Computed properties of YRhPdSi2 (I-4m2)

YRhPdSi2 was modelled from CaRhPdSi2 (I-4m2) by replacing Ca by Y.

Method
We optimised the atoms and lattice with plane-wave r2SCAN in our DFT code, keeping the symmetry. For comparison we relaxed it with PBEsol (our DFT code).

Computing times, on virtual CPUs of a shared Intel Xeon server
Method | k-points | One run
r2SCAN (our DFT code) | 9×9×9 | 83 s on 1 CPU
PBEsol (our DFT code) | 9×9×9 | 44 s on 1 CPU
mBEEF (VASP) | 9×9×9 | not given
r2SCAN+SOC (our DFT code) | 9×9×9 | 3.3 min on 1 CPU
HSE06 (our DFT code) | 7×7×7 | 1.7 min on 2 CPUs
HSE12s+SOC (our DFT code) | 7×7×7 | 5 min on 8 CPUs
PBEsol+DMFT (w2dynamics) | 12×12×12 | not given
One run is the wall time to compute the 5-atom cell from scratch, at fixed geometry with those k-points, plus any analysis of its bands, orbitals and charges, which differs between methods. DMFT's k-points and times are for primitive cells, which can have fewer atoms, and one run covers its bands and all the iterations of its loop.

The plasma energy is the unscreened one, from the bands' slopes on the Fermi surface, which was sampled on a fine grid of its own, and not on the k-mesh. It is not the plasmon's energy, which is shifted by transitions between bands. Among metals that have been measured, Drude fits to optical data mostly come within 10% of such values for simple and noble metals. They are up to about 40% lower for transition metals and their compounds, and lower still for strongly correlated ones. The mean over directions is a root mean square, and can be far from the value in any one direction: here the values in the basal plane and along c differ by a factor of up to 1.6. The resistivity is only the part that phonons cause in a perfect, ordered crystal, by the Boltzmann equation with harmonic phonons and no thermal expansion. In tests, half of 74 compounds measured 1.1 to 2 times r2SCAN's value, or 1.2 to 2.1 times PBEsol's, in part from their defects. A quarter measured more, carbides often several times as much, and a few about a third less than was computed. The mean over directions is the inverse of the mean conductivity, and is near a polycrystal's value.

Structure
The crystal is tetragonal (I-4m2). Its primitive cell in JSON:
{"lattice_angstrom": [[-4.0622, 0.0, 0.0], [0.0, 4.0622, 0.0], [2.0311, -2.0311, -5.0069]], "species": ["Si", "Si", "Y", "Rh", "Pd"], "fractional": [[0.6177, 0.6177, 0.2354], [0.3823, 0.3823, 0.7646], [0.0, 0.0, 0.0], [0.25, 0.75, 0.5], [0.75, 0.25, 0.5]]}

Properties
Property | Method and value
Formation energy (eV/atom) | r2SCAN gives −1.059, PBEsol gives −1.070
Volume per atom (Å³) | r2SCAN gives 16.52, PBEsol gives 16.20
Resistivity from phonons at 300 K (mean over directions), in μΩ cm | r2SCAN gives 25.6, PBEsol gives 24.5
Drude plasma energy (mean over directions), in eV | r2SCAN gives 4.10, PBEsol gives 4.04

It has no band gap in r2SCAN, and the states at the Fermi level are mainly Rh d, Si p and Y d. It has none in HSE06 or HSE12s+SOC either. Local-orbital BLYP in the program SIESTA disagrees on the volume per atom, giving 17.80 Å³. Dynamical mean-field theory (PBEsol+DMFT in w2dynamics; U = 5.1 eV and J = 0.7 eV on Pd d; U = 4.5 eV and J = 0.67 eV on Rh d) describes the paramagnet at 600 K. Such results depend on U and J. The paramagnet is a Fermi liquid. It has a mass enhancement of 1.0 and no large unscreened d moment.

Stability
At 0 K, r2SCAN finds no imaginary vibration in a supercell of 320 atoms.